Relaxed structures: Pt4GeSi3

In Pt4GeSi3, one Si atom in 12 (site 2 of 3) was replaced by Zn, As or Sb. All runs used one cell of 32 atoms, in which the atoms and the lattice relaxed.

Pt4GeSi3 (Pm), relaxed in PBE:
{"group": "Pm", "cell": {"a": 5.707, "b": 3.657, "c": 6.044, "beta": 90.19}, "sites": [["Ge", "1b", 0.8182, 0.5, 0.4126], ["Pt", "1a", 0.0016, 0, 0.1807], ["Pt", "1a", 0.4875, 0, 0.3058], ["Pt", "1b", 0.0096, 0.5, 0.8063], ["Pt", "1b", 0.5028, 0.5, 0.7056], ["Si", "1a", 0.1812, 0, 0.5851], ["Si", "1a", 0.6806, 0, 0.9191], ["Si", "1b", 0.3185, 0.5, 0.0848]]}

Zn substituting for Si (site 2 of 3) in Pt4GeSi3 (Pm), 1 in 12, relaxed in PBE:
32
Lattice="-5.6813 0 6.0801 5.6744 0 6.0741 -5.6779 7.3067 0.003" pbc="T T T"
Pt -2.814 5.44 1.76
Pt -2.79 1.827 1.865
Si -4.625 3.623 2.502
Si -4.649 7.303 2.552
Ge -6.688 5.476 3.548
Ge -1.01 5.484 3.545
Ge -1.001 1.827 3.614
Pt -2.92 0 4.243
Pt -2.92 3.653 4.243
Pt -2.863 7.189 4.156
Pt -5.67 3.644 4.999
Pt -0.015 3.695 4.976
Pt -5.693 7.265 4.979
Zn 1.809 1.827 5.513
Si -3.892 1.827 5.574
Si -3.882 5.494 5.564
Si 3.816 0.049 6.527
Si -7.54 3.604 6.533
Si -1.807 3.658 6.582
Si -7.485 7.302 6.585
Pt -5.635 1.827 7.283
Pt -0.011 1.827 7.316
Pt -5.622 5.482 7.266
Pt 0.056 5.478 7.263
Pt -2.817 5.52 7.837
Pt -2.858 1.827 7.87
Si 1.049 0.031 8.576
Si -4.653 3.657 8.629
Ge -1.078 1.827 9.669
Pt -2.866 3.771 10.234
Pt 0.005 0.009 11.073
Si -3.886 5.466 11.641

As substituting for Si (site 2 of 3) in Pt4GeSi3 (Pm), 1 in 12, relaxed in PBE:
32
Lattice="-5.7241 0 6.0466 5.7328 0 6.055 -5.7284 7.3607 -0.0042" pbc="T T T"
Pt -2.779 1.84 1.818
Pt -2.853 5.49 1.756
Si -4.688 3.672 2.503
Si -4.685 7.356 2.509
Ge -6.773 5.509 3.539
Ge -1.045 5.532 3.543
Ge -1.011 1.84 3.586
Pt -2.946 0.016 4.202
Pt -2.946 3.664 4.202
Pt -2.908 7.247 4.151
Pt -5.713 3.671 4.948
Pt -0.025 3.734 4.954
Pt -5.754 7.308 4.95
Si -3.901 1.84 5.534
As 1.84 1.84 5.526
Si -3.91 5.505 5.529
Si -1.848 3.692 6.543
Si -7.577 7.349 6.539
Si -7.514 3.689 6.551
Si -1.785 7.352 6.555
Pt -5.646 1.84 7.227
Pt -5.668 5.508 7.227
Pt 0.06 5.533 7.231
Pt 0.025 1.84 7.274
Pt -2.852 1.84 7.831
Pt -2.849 5.552 7.807
Si 1.044 0.009 8.558
Si -4.681 3.685 8.56
Ge -1.067 1.84 9.619
Pt -2.904 3.794 10.201
Pt 0.02 0.01 11.003
Si -3.905 5.537 11.58

Sb substituting for Si (site 2 of 3) in Pt4GeSi3 (Pm), 1 in 12, relaxed in PBE:
32
Lattice="-5.7629 0 6.0793 5.7596 0 6.076 -5.7612 7.3896 0.0016" pbc="T T T"
Pt -2.865 5.495 1.754
Pt -2.751 1.847 1.857
Si -4.72 3.673 2.521
Si -4.706 7.366 2.514
Ge -6.796 5.524 3.538
Ge -1.035 5.561 3.537
Ge -1.015 1.847 3.624
Pt -2.92 7.217 4.131
Pt -2.989 0.027 4.226
Pt -2.989 3.668 4.226
Pt -5.761 3.682 4.983
Pt -0.07 3.774 4.977
Pt -5.831 7.311 4.978
Sb 1.841 1.847 5.523
Si -3.94 1.847 5.558
Si -3.94 5.516 5.555
Si -7.513 3.712 6.625
Si -1.886 3.715 6.574
Si -7.647 7.369 6.576
Si -1.752 7.372 6.623
Pt -5.66 1.847 7.283
Pt -5.695 5.537 7.26
Pt 0.066 5.547 7.259
Pt -0.046 1.847 7.358
Pt -2.866 5.589 7.832
Pt -2.881 1.847 7.854
Si 1.04 0.022 8.597
Si -4.708 3.718 8.591
Ge -1.096 1.847 9.68
Pt -2.921 3.867 10.208
Pt -0.001 0.013 11.059
Si -3.941 5.568 11.633

Sb substituting for Si (site 2 of 3) in Pt4GeSi3 (Pm), 1 in 12, relaxed in r2SCAN:
32
Lattice="-5.7283 0 6.034 5.7244 0 6.0302 -5.7264 7.3265 0.0019" pbc="T T T"
Pt -2.838 5.453 1.747
Pt -2.725 1.832 1.835
Si -4.699 3.645 2.511
Si -4.682 7.302 2.506
Ge -6.756 5.475 3.509
Ge -1.03 5.515 3.507
Ge -1.012 1.832 3.586
Pt -2.902 7.166 4.106
Pt -2.974 0.029 4.192
Pt -2.974 3.634 4.192
Pt -5.731 3.65 4.942
Pt -0.076 3.736 4.932
Pt -5.803 7.254 4.934
Si -3.912 1.832 5.522
Sb 1.821 1.832 5.49
Si -3.911 5.468 5.518
Si -1.879 3.684 6.517
Si -7.606 7.306 6.519
Si -7.473 3.683 6.566
Si -1.747 7.307 6.564
Pt -5.616 1.832 7.233
Pt -5.654 5.49 7.206
Pt 0.072 5.5 7.204
Pt -0.045 1.832 7.306
Pt -2.857 1.832 7.797
Pt -2.84 5.537 7.779
Si 1.026 0.019 8.541
Si -4.684 3.688 8.538
Ge -1.084 1.832 9.601
Pt -2.904 3.824 10.138
Pt -0.006 0.013 10.972
Si -3.913 5.522 11.551
